Relaxed structures: AgH4AsO4

In AgH4AsO4, every As atom was replaced by Y, In or Sb. Each began in the structure of AgH4AsO4, and the atoms and the lattice relaxed within its symmetry.

AgH4SbO4 (P2/m), held on the lattice of AgH4AsO4, relaxed in PBE+D3(BJ) (VASP):
{"group": "P2/m", "cell": {"a": 4.487, "b": 3.403, "c": 6.525, "beta": 90.17}, "sites": [["Ag", "1a", 0, 0, 0], ["H", "2m", 0.4756, 0, 0.3313], ["H", "2n", 0.4733, 0.5, 0.8206], ["O", "2m", 0.2565, 0, 0.338], ["O", "2n", 0.2581, 0.5, 0.7969], ["Sb", "1f", 0, 0.5, 0.5]]}
